Computed properties of Na2Ni3SbO8 (R-3m)

This crystal was derived from Li2Ni3SbO8 (R-3m) by replacing Li by Na.

Method
PBEsol: plane-wave DFT (VASP), gave the structure
CHGNet 0.3.0: machine-learned potential, relaxed for itself

Computing times, on virtual CPUs of a shared server
Method | k-points | Work | Runs | Total CPU time
PBEsol (VASP) | 7×7×7 | 5 cells of 14 atoms, relaxed | 41 | 14 h
CHGNet 0.3.0 | n/a | 5 cells of 14 atoms, relaxed, some with phonons and elastic constants | 110 | 1.5 min
This crystal was computed as one of a series. A total includes any relaxation, mostly from another method's geometry, and further runs for band edges, spin states, other properties or references, whose cells and meshes can differ.

A machine-learned potential finds that this structure, once disturbed, distorts and gains at least 17 meV per atom. PBEsol often misses the gap of magnetic compounds like this one. The density of states is a broadened average over interpolated bands, and can be 20% or more from the value at the Fermi level itself. Bulk Na2Ni3SbO8 was computed with parallel spins. At its relaxed geometry under PBEsol, one antiparallel start ends about 20 meV per magnetic atom higher, and no other order was tried.

Structure
The crystal is trigonal (R-3m). Its primitive cell in extended XYZ format, in Å:
14
Lattice="0 3.4842 4.9683 -3.0174 -1.7421 4.9683 3.0174 -1.7421 4.9683" pbc="T T T"
Na 0 0 1.947
Na 0 0 12.958
O 0 0 4.126
O 0 1.507 6.113
O 1.305 -0.753 6.113
O -1.305 -0.753 6.113
O 1.305 0.753 8.792
O -1.305 0.753 8.792
O 0 -1.507 8.792
O 0 0 10.779
Ni 1.509 0.871 4.968
Ni -1.509 0.871 4.968
Ni 0 -1.742 4.968
Sb 0 0 7.452

Properties
Property | Method and value
Formation energy (eV/atom) | PBEsol gives −1.192
Spin moment per atom (μB) | PBEsol gives 0.21
Volume per atom (Å³) | PBEsol gives 11.19, CHGNet 0.3.0 gives 11.79
Density of states within 0.4 eV of E_F (states/eV per atom) | PBEsol gives 0.41

It has no band gap in PBEsol, and the states at the Fermi level are mainly Ni d and O p.

Stability
At 0 K, CHGNet 0.3.0 finds it unstable, with imaginary vibration at the zone centre (down to 205i cm⁻¹).